Relaxed structures: Mg3ZnO4

In Mg3ZnO4, one Zn atom in 4 was replaced by Cu or In. All runs used one cell of 32 atoms, in which the atoms and the lattice relaxed.

Mg3ZnO4 (C2/c), relaxed in r2SCAN+rVV10:
{"group": "C2/c", "cell": {"a": 10.309, "b": 5.955, "c": 5.16, "beta": 109.5}, "sites": [["Mg", "4e", 0, 0.1256, 0.75], ["Mg", "8f", 0.2491, 0.3751, 0.746], ["O", "8f", 0.1264, 0.122, 0.5036], ["O", "8f", 0.1273, 0.3723, 0.9989], ["Zn", "4e", 0, 0.3746, 0.25]]}

Cu substituting for Zn in Mg3ZnO4 (C2/c), 1 in 4, spin-polarized, relaxed in r2SCAN:
32
Lattice="0 -5.996 0 -3.4555 2.998 -4.8977 6.818 -2.998 -4.8321" pbc="T T T"
Mg 2.957 -5.252 -8.519
Zn 2.96 -2.233 -8.518
O 3.813 -6.725 -7.255
O 3.809 -3.765 -7.288
O 1.208 -2.229 -7.315
O 1.22 0.729 -7.338
Mg 4.684 -5.242 -6.057
Zn 2.102 -3.751 -6.081
Mg -0.473 -2.256 -6.066
Mg 4.676 -2.256 -6.096
Mg 2.102 -0.752 -6.081
Mg -0.481 0.754 -6.105
O 5.578 -6.766 -4.888
O 0.394 -3.765 -4.874
O 5.522 -3.729 -4.861
O 0.39 -0.729 -4.907
O -2.138 0.792 -4.87
O 2.983 -5.267 -4.825
O -2.148 -2.292 -4.849
O 2.995 -2.229 -4.847
Mg 3.826 -3.746 -3.653
Mg -1.323 -0.748 -3.699
Mg 3.833 -6.744 -3.611
Mg 1.247 -5.252 -3.643
Mg -1.292 -3.746 -3.631
Zn 1.243 -2.233 -3.644
O -0.476 -2.206 -2.46
O -0.467 0.706 -2.481
O 2.136 -6.727 -2.404
O 2.081 -3.768 -2.376
Cu 0.42 -3.758 -1.216
Mg 0.42 -0.753 -1.216

Cu substituting for Zn in Mg3ZnO4 (C2/c), 1 in 4, spin-polarized, relaxed in PBEsol (doubtful: this method may have relaxed the cell to another structure than the given one):
32
Lattice="0 -5.9718 0 -3.4409 2.9859 -4.8779 6.8963 -2.9859 -4.8881" pbc="T T T"
Mg 3.026 -5.218 -8.55
Zn 3.026 -2.238 -8.549
O 3.894 -6.7 -7.309
O 3.91 -3.747 -7.332
O 1.274 -2.224 -7.318
O 1.29 0.729 -7.341
Mg 4.754 -5.228 -6.084
Zn 2.16 -3.736 -6.104
Mg -0.427 -2.238 -6.079
Mg 4.747 -2.238 -6.129
Mg 2.16 -0.751 -6.104
Mg -0.435 0.744 -6.123
O 5.581 -6.733 -4.881
O 3.029 -5.243 -4.867
O 0.409 -3.747 -4.876
O 5.597 -3.714 -4.904
O -2.14 -2.261 -4.862
O 3.046 -2.224 -4.89
O 0.425 -0.728 -4.898
O -2.126 0.763 -4.885
Mg 1.293 -5.218 -3.657
Mg 3.882 -3.732 -3.691
Zn 1.293 -2.238 -3.659
Mg -1.301 -0.746 -3.694
Mg 3.879 -6.718 -3.639
Mg -1.276 -3.731 -3.625
O -0.437 0.725 -2.457
O 2.163 -6.7 -2.426
O 2.179 -3.747 -2.448
O -0.451 -2.223 -2.435
Cu 0.432 -3.738 -1.221
Mg 0.432 -0.752 -1.221

Cu substituting for Zn in Mg3ZnO4 (C2/c), 1 in 4, spin-polarized, relaxed in r2SCAN+rVV10:
32
Lattice="0 -5.9804 0 -3.4465 2.9902 -4.8848 6.8045 -2.9902 -4.8224" pbc="T T T"
Mg 2.952 -5.238 -8.5
Zn 2.955 -2.227 -8.499
O 3.804 -3.755 -7.273
O 1.208 -2.223 -7.297
O 1.22 0.727 -7.32
O 3.807 -6.707 -7.239
Zn 2.099 -3.741 -6.067
Mg -0.47 -2.25 -6.051
Mg 4.668 -2.25 -6.083
Mg 2.099 -0.75 -6.067
Mg -0.478 0.753 -6.091
Mg 4.675 -5.228 -6.043
O 5.566 -6.748 -4.877
O 0.394 -3.755 -4.861
O 5.511 -3.719 -4.85
O 0.391 -0.727 -4.895
O -2.132 0.79 -4.859
O 2.978 -5.253 -4.814
O -2.142 -2.286 -4.838
O 2.99 -2.223 -4.837
Mg -1.319 -0.746 -3.69
Mg 3.827 -6.727 -3.604
Mg 1.245 -5.238 -3.634
Mg -1.288 -3.737 -3.622
Mg 3.817 -3.737 -3.645
Zn 1.242 -2.227 -3.635
O -0.475 -2.201 -2.453
O -0.465 0.704 -2.474
O 2.133 -6.71 -2.399
O 2.078 -3.758 -2.372
Cu 0.42 -3.748 -1.213
Mg 0.42 -0.751 -1.213

In substituting for Zn in Mg3ZnO4 (C2/c), 1 in 4, relaxed in r2SCAN:
32
Lattice="0 -6.0513 0 -3.494 3.0256 -4.9374 6.9936 -3.0256 -4.9413" pbc="T T T"
Mg 3.037 -5.307 -8.607
Zn 3.033 -2.253 -8.602
O 3.934 -6.79 -7.377
O 3.939 -3.797 -7.419
O 1.293 -2.256 -7.399
O 1.308 0.733 -7.421
Zn 2.187 -3.786 -6.174
Mg -0.385 -2.287 -6.157
Mg 4.759 -2.287 -6.192
Mg 2.187 -0.763 -6.174
Mg -0.389 0.771 -6.2
Mg 4.764 -5.28 -6.149
O 5.669 -3.764 -4.959
O 0.44 -0.738 -4.971
O 5.582 -6.841 -4.899
O 3.066 -5.318 -4.927
O 0.435 -3.797 -4.93
O -2.154 -2.328 -4.888
O 3.081 -2.256 -4.95
O -2.105 0.83 -4.918
Mg 3.925 -6.811 -3.678
Mg 1.338 -5.307 -3.741
Mg -1.314 -3.776 -3.691
Mg 3.944 -3.785 -3.733
Zn 1.341 -2.253 -3.747
Mg -1.305 -0.75 -3.716
O 2.2 -6.789 -2.452
O 2.287 -3.816 -2.512
O -0.514 -2.196 -2.489
O -0.465 0.698 -2.519
In 0.437 -3.764 -1.235
Mg 0.437 -0.757 -1.235

In substituting for Zn in Mg3ZnO4 (C2/c), 1 in 4, relaxed in PBEsol:
32
Lattice="0 -6.0592 0 -3.4968 3.0296 -4.945 7.0019 -3.0296 -4.9509" pbc="T T T"
Mg 3.042 -5.313 -8.622
Zn 3.037 -2.254 -8.615
O 3.942 -6.798 -7.392
O 3.946 -3.801 -7.433
O 1.296 -2.259 -7.412
O 1.31 0.734 -7.435
Mg 4.771 -5.287 -6.157
Zn 2.191 -3.792 -6.185
Mg -0.383 -2.291 -6.163
Mg 4.764 -2.291 -6.207
Mg 2.191 -0.765 -6.185
Mg -0.39 0.773 -6.213
O 5.677 -3.768 -4.969
O 3.086 -2.259 -4.958
O 0.44 -0.739 -4.978
O 5.596 -6.848 -4.912
O 3.071 -5.325 -4.935
O 0.436 -3.801 -4.936
O -2.156 -2.328 -4.899
O -2.111 0.826 -4.929
Zn 1.345 -2.254 -3.755
Mg 3.931 -6.819 -3.681
Mg 1.34 -5.313 -3.747
Mg -1.314 -3.782 -3.694
Mg 3.947 -3.789 -3.744
Mg -1.306 -0.752 -3.725
O 2.201 -6.798 -2.456
O 2.282 -3.819 -2.513
O -0.51 -2.204 -2.49
O -0.464 0.702 -2.52
In 0.438 -3.77 -1.237
Mg 0.438 -0.759 -1.237

In substituting for Zn in Mg3ZnO4 (C2/c), 1 in 4, relaxed in r2SCAN+rVV10:
32
Lattice="0 -6.0373 0 -3.4862 3.0187 -4.9259 6.9759 -3.0187 -4.9285" pbc="T T T"
Mg 3.029 -5.295 -8.587
Zn 3.026 -2.248 -8.582
O 3.925 -6.774 -7.359
O 3.929 -3.788 -7.401
O 1.289 -2.251 -7.381
O 1.304 0.731 -7.404
Zn 2.181 -3.777 -6.159
Mg 4.748 -2.282 -6.177
Mg 2.181 -0.762 -6.159
Mg -0.39 0.769 -6.185
Mg 4.752 -5.268 -6.133
Mg -0.385 -2.282 -6.141
O 0.438 -0.737 -4.959
O 5.567 -6.826 -4.887
O 3.058 -5.306 -4.914
O 0.433 -3.788 -4.917
O 5.655 -3.755 -4.947
O -2.149 -2.322 -4.877
O 3.073 -2.251 -4.937
O -2.1 0.828 -4.905
Mg 3.914 -6.795 -3.668
Mg 1.333 -5.295 -3.731
Mg -1.31 -3.767 -3.681
Mg 3.935 -3.776 -3.724
Zn 1.336 -2.248 -3.736
Mg -1.303 -0.748 -3.708
O 2.281 -3.807 -2.506
O -0.513 -2.19 -2.484
O -0.465 0.697 -2.513
O 2.193 -6.774 -2.445
In 0.436 -3.755 -1.232
Mg 0.436 -0.755 -1.232
